Relaxed structures: BaYAgS2Se

One point defect at a time was put into BaYAgS2Se: Se vacancy; Ba vacancy; Ba interstitial. The perfect cell has 36 atoms. Its lattice was held, and the atoms relaxed.

BaYAgS2Se (Cmcm), relaxed in r2SCAN+rVV10:
{"group": "Cmcm", "cell": {"a": 4.139, "b": 13.879, "c": 10.541}, "sites": [["Ag", "4c", 0, 0.4683, 0.25], ["Ba", "4c", 0, 0.2423, 0.75], ["S", "8f", 0, 0.3689, 0.0526], ["Se", "4c", 0, 0.0839, 0.25], ["Y", "4a", 0, 0, 0]]}

A neutral Se vacancy in BaYAgS2Se (Cmcm), 36-atom cell, relaxed in r2SCAN:
{"group": "Amm2", "cell": {"a": 10.621, "b": 12.465, "c": 13.995}, "sites": [["Ag", "2a", 0, 0, 0.8048], ["Ag", "2b", 0.5, 0, 0.8569], ["Ag", "4d", 0, 0.1638, 0.3049], ["Ag", "4e", 0.5, 0.1104, 0.3367], ["Ba", "2a", 0, 0, 0.0916], ["Ba", "2b", 0.5, 0, 0.5777], ["Ba", "4d", 0, 0.1681, 0.5957], ["Ba", "4e", 0.5, 0.1667, 0.0721], ["S", "4c", 0.1974, 0, 0.7062], ["S", "4c", 0.3072, 0, 0.9635], ["S", "8f", 0.1968, 0.1629, 0.2064], ["S", "8f", 0.3134, 0.1684, 0.4609], ["Se", "2a", 0, 0, 0.425], ["Se", "4d", 0, 0.1681, 0.9186], ["Se", "4e", 0.5, 0.1793, 0.7547], ["Y", "4c", 0.2438, 0, 0.3403], ["Y", "8f", 0.2517, 0.169, 0.8356]]}

A neutral Se vacancy in BaYAgS2Se (Cmcm), 36-atom cell, relaxed in PBEsol:
{"group": "Amm2", "cell": {"a": 10.442, "b": 12.284, "c": 13.791}, "sites": [["Ag", "2a", 0, 0, 0.8054], ["Ag", "2b", 0.5, 0, 0.8567], ["Ag", "4d", 0, 0.1641, 0.3054], ["Ag", "4e", 0.5, 0.1131, 0.3395], ["Ba", "2a", 0, 0, 0.0925], ["Ba", "2b", 0.5, 0, 0.5769], ["Ba", "4d", 0, 0.168, 0.5962], ["Ba", "4e", 0.5, 0.166, 0.0716], ["S", "4c", 0.1968, 0, 0.7046], ["S", "4c", 0.3071, 0, 0.9644], ["S", "8f", 0.1964, 0.1631, 0.2047], ["S", "8f", 0.3135, 0.1684, 0.4619], ["Se", "2a", 0, 0, 0.4257], ["Se", "4d", 0, 0.168, 0.9199], ["Se", "4e", 0.5, 0.1796, 0.7533], ["Y", "4c", 0.2439, 0, 0.3392], ["Y", "8f", 0.2513, 0.1688, 0.8352]]}

A neutral Se vacancy in BaYAgS2Se (Cmcm), 36-atom cell, relaxed in r2SCAN+rVV10:
{"group": "Amm2", "cell": {"a": 10.541, "b": 12.418, "c": 13.879}, "sites": [["Ag", "2a", 0, 0, 0.8036], ["Ag", "2b", 0.5, 0, 0.8586], ["Ag", "4d", 0, 0.1637, 0.3034], ["Ag", "4e", 0.5, 0.111, 0.3379], ["Ba", "2a", 0, 0, 0.0907], ["Ba", "2b", 0.5, 0, 0.5788], ["Ba", "4d", 0, 0.1681, 0.5949], ["Ba", "4e", 0.5, 0.1658, 0.0739], ["S", "4c", 0.1987, 0, 0.7046], ["S", "4c", 0.3054, 0, 0.9651], ["S", "8f", 0.1983, 0.1629, 0.2046], ["S", "8f", 0.3122, 0.1684, 0.4625], ["Se", "2a", 0, 0, 0.4242], ["Se", "4d", 0, 0.1682, 0.9179], ["Se", "4e", 0.5, 0.1792, 0.7555], ["Y", "4c", 0.2443, 0, 0.3398], ["Y", "8f", 0.2516, 0.169, 0.8357]]}

A neutral Ba vacancy in BaYAgS2Se (Cmcm), 36-atom cell, relaxed in r2SCAN:
{"group": "Amm2", "cell": {"a": 10.621, "b": 12.465, "c": 13.995}, "sites": [["Ag", "2a", 0, 0, 0.8049], ["Ag", "2b", 0.5, 0, 0.8685], ["Ag", "4d", 0, 0.1695, 0.3042], ["Ag", "4e", 0.5, 0.1706, 0.3622], ["Ba", "2a", 0, 0, 0.0961], ["Ba", "4d", 0, 0.167, 0.5916], ["Ba", "4e", 0.5, 0.1789, 0.0749], ["S", "4c", 0.1892, 0, 0.7037], ["S", "4c", 0.3035, 0, 0.9641], ["S", "8f", 0.195, 0.1665, 0.204], ["S", "8f", 0.3003, 0.1731, 0.4578], ["Se", "2a", 0, 0, 0.4163], ["Se", "2b", 0.5, 0, 0.2494], ["Se", "4d", 0, 0.1648, 0.9187], ["Se", "4e", 0.5, 0.1586, 0.7496], ["Y", "4c", 0.2544, 0, 0.3392], ["Y", "8f", 0.2507, 0.1658, 0.832]]}

A neutral Ba vacancy in BaYAgS2Se (Cmcm), 36-atom cell, relaxed in PBEsol:
{"group": "Amm2", "cell": {"a": 10.442, "b": 12.284, "c": 13.791}, "sites": [["Ag", "2a", 0, 0, 0.805], ["Ag", "2b", 0.5, 0, 0.8694], ["Ag", "4d", 0, 0.1692, 0.3054], ["Ag", "4e", 0.5, 0.1728, 0.3599], ["Ba", "2a", 0, 0, 0.0976], ["Ba", "4d", 0, 0.1674, 0.5929], ["Ba", "4e", 0.5, 0.1778, 0.0745], ["S", "4c", 0.1895, 0, 0.702], ["S", "4c", 0.3031, 0, 0.966], ["S", "8f", 0.1946, 0.1662, 0.2029], ["S", "8f", 0.3013, 0.1734, 0.4591], ["Se", "2a", 0, 0, 0.4183], ["Se", "2b", 0.5, 0, 0.2483], ["Se", "4d", 0, 0.1646, 0.9199], ["Se", "4e", 0.5, 0.156, 0.7461], ["Y", "4c", 0.255, 0, 0.3396], ["Y", "8f", 0.2515, 0.1656, 0.8318]]}

A neutral Ba vacancy in BaYAgS2Se (Cmcm), 36-atom cell, relaxed in r2SCAN+rVV10:
{"group": "Amm2", "cell": {"a": 10.541, "b": 12.418, "c": 13.879}, "sites": [["Ag", "2a", 0, 0, 0.8031], ["Ag", "2b", 0.5, 0, 0.8706], ["Ag", "4d", 0, 0.1695, 0.3029], ["Ag", "4e", 0.5, 0.172, 0.3625], ["Ba", "2a", 0, 0, 0.0954], ["Ba", "4d", 0, 0.1671, 0.5908], ["Ba", "4e", 0.5, 0.178, 0.0763], ["S", "4c", 0.191, 0, 0.7021], ["S", "4c", 0.302, 0, 0.9661], ["S", "8f", 0.1967, 0.1664, 0.2027], ["S", "8f", 0.2996, 0.173, 0.4596], ["Se", "2a", 0, 0, 0.4159], ["Se", "2b", 0.5, 0, 0.2501], ["Se", "4d", 0, 0.1647, 0.9181], ["Se", "4e", 0.5, 0.1568, 0.7487], ["Y", "4c", 0.2546, 0, 0.3396], ["Y", "8f", 0.2509, 0.1657, 0.832]]}

A neutral Ba interstitial in BaYAgS2Se (Cmcm), 36-atom cell, relaxed in r2SCAN:
{"group": "Amm2", "cell": {"a": 10.621, "b": 12.465, "c": 13.995}, "sites": [["Ag", "2a", 0, 0, 0.8099], ["Ag", "2b", 0.5, 0, 0.8219], ["Ag", "4d", 0, 0.1693, 0.3076], ["Ag", "4e", 0.5, 0.1601, 0.3658], ["Ba", "2b", 0.5, 0, 0.5776], ["Ba", "4c", 0.1468, 0, 0.0807], ["Ba", "4d", 0, 0.1656, 0.5999], ["Ba", "4e", 0.5, 0.1703, 0.0678], ["S", "4c", 0.1928, 0, 0.7072], ["S", "4c", 0.338, 0, 0.9481], ["S", "8f", 0.2009, 0.1728, 0.215], ["S", "8f", 0.3059, 0.1681, 0.4683], ["Se", "2a", 0, 0, 0.422], ["Se", "2b", 0.5, 0, 0.2453], ["Se", "4d", 0, 0.1621, 0.9311], ["Se", "4e", 0.5, 0.1798, 0.7439], ["Y", "4c", 0.2525, 0, 0.3467], ["Y", "8f", 0.2509, 0.1668, 0.8342]]}

A neutral Ba interstitial in BaYAgS2Se (Cmcm), 36-atom cell, relaxed in PBEsol:
{"group": "Amm2", "cell": {"a": 10.442, "b": 12.284, "c": 13.791}, "sites": [["Ag", "2a", 0, 0, 0.8117], ["Ag", "2b", 0.5, 0, 0.8215], ["Ag", "4d", 0, 0.1677, 0.3076], ["Ag", "4e", 0.5, 0.1604, 0.3652], ["Ba", "2b", 0.5, 0, 0.5765], ["Ba", "4c", 0.1466, 0, 0.0806], ["Ba", "4d", 0, 0.1656, 0.6015], ["Ba", "4e", 0.5, 0.1701, 0.0665], ["S", "4c", 0.192, 0, 0.7063], ["S", "4c", 0.3394, 0, 0.9486], ["S", "8f", 0.2013, 0.1735, 0.214], ["S", "8f", 0.306, 0.168, 0.4694], ["Se", "2a", 0, 0, 0.4239], ["Se", "2b", 0.5, 0, 0.2438], ["Se", "4d", 0, 0.1632, 0.9321], ["Se", "4e", 0.5, 0.1803, 0.7421], ["Y", "4c", 0.2525, 0, 0.3463], ["Y", "8f", 0.2506, 0.1665, 0.8348]]}

A neutral Ba interstitial in BaYAgS2Se (Cmcm), 36-atom cell, relaxed in r2SCAN+rVV10:
{"group": "Amm2", "cell": {"a": 10.541, "b": 12.418, "c": 13.879}, "sites": [["Ag", "2a", 0, 0, 0.8088], ["Ag", "2b", 0.5, 0, 0.8213], ["Ag", "4d", 0, 0.1688, 0.3061], ["Ag", "4e", 0.5, 0.1601, 0.3672], ["Ba", "2b", 0.5, 0, 0.5782], ["Ba", "4c", 0.1464, 0, 0.081], ["Ba", "4d", 0, 0.1656, 0.5991], ["Ba", "4e", 0.5, 0.1699, 0.0684], ["S", "4c", 0.1941, 0, 0.7055], ["S", "4c", 0.3385, 0, 0.9486], ["S", "8f", 0.2026, 0.1734, 0.2138], ["S", "8f", 0.3043, 0.1682, 0.47], ["Se", "2a", 0, 0, 0.4215], ["Se", "2b", 0.5, 0, 0.2458], ["Se", "4d", 0, 0.1621, 0.9306], ["Se", "4e", 0.5, 0.1804, 0.7442], ["Y", "4c", 0.2527, 0, 0.3469], ["Y", "8f", 0.2508, 0.1665, 0.8345]]}
